Relaxed structures: ZnTe

Films of ZnTe with (110) faces were cut to different thicknesses. Each has the bulk's composition, and bare surfaces. The in-plane lattice was held at the bulk's, and all atoms relaxed.

The (110) surface of ZnTe (F-43m), 4.2 Å film, relaxed in LDA (GPAW):
4
Lattice="5.9733 0 0 0 4.2238 0 0 0 15.123" pbc="T T F"
Te 4.259 0 6.277
Zn 3.208 2.112 7.238
Zn 0.221 0 7.885
Te 1.272 2.112 8.846
